Orthorhombic ZrTi5S8 from first principles

ZrTi5S8 was built from Ti3O4 (I4/mmm) by replacing 16.7% of the Ti by Zr in an ordered pattern, then replacing O by S.

How was it computed?
The geometry is from r2SCAN (VASP, 520 eV cutoff) under symmetry constraints. Values from PBEsol (VASP), the machine-learned potential MACE-MPA-0 and OFR2 (VASP) follow a separate relaxation.

Computing times, on virtual CPUs of a shared AMD EPYC server
Method | k-points | One run
r2SCAN (VASP) | 7×7×5 | not given
r2SCAN (GPAW) | 7×7×5 | 18 min on 8 CPUs
PBEsol (VASP) | 7×7×5 | not given
OFR2 (VASP) | 7×7×5 | not given
MACE-MPA-0 | n/a | under 1 s on 1 CPU
One run is the wall time to compute the 14-atom cell from scratch, at fixed geometry with those k-points, plus any analysis of its bands, orbitals and charges, which differs between methods.

The formation energy's elemental references include the S8 molecule. OFR2 is an orbital-free form of r2SCAN, made for metals, which takes the density's Laplacian in place of the kinetic energy density. The density of states is a broadened average over interpolated bands, and can be 20% or more from the value at the Fermi level itself.

Where are the atoms?
{"space_group": "Cmmm (No. 65)", "abc_angstrom": [7.012, 9.751, 7.028], "angles": [90, 90, 90], "sites": [["S", "8o", 0.2538, 0, 0.2567], ["S", "4i", 0, 0.2666, 0], ["S", "4j", 0, 0.243, 0.5], ["Zr", "2a", 0, 0, 0], ["Ti", "2c", 0, 0.5, 0.5], ["Ti", "8m", 0.25, 0.25, 0.2499]]}

What is known of its stability?
At 0 K, MACE-MPA-0 finds it unstable, with imaginary vibration at the zone centre (down to 61i cm⁻¹).

What does the calculation predict?
Property | r2SCAN | PBEsol | MACE-MPA-0 | OFR2
Formation energy (eV/atom) | −1.578 | −1.487 | −1.368 | n/a
Volume per atom (Å³) | 17.16 | 16.48 | 16.86 | 16.80
Bulk modulus (GPa) | n/a | n/a | 68 | n/a
Density of states within 0.4 eV of E_F (states/eV per atom) | 0.71 | 0.67 | n/a | 0.70

It has no band gap in r2SCAN, and the states at the Fermi level are mainly Ti d. The hybrid HSE06 in the program VASP has no result, as it failed a test of convergence.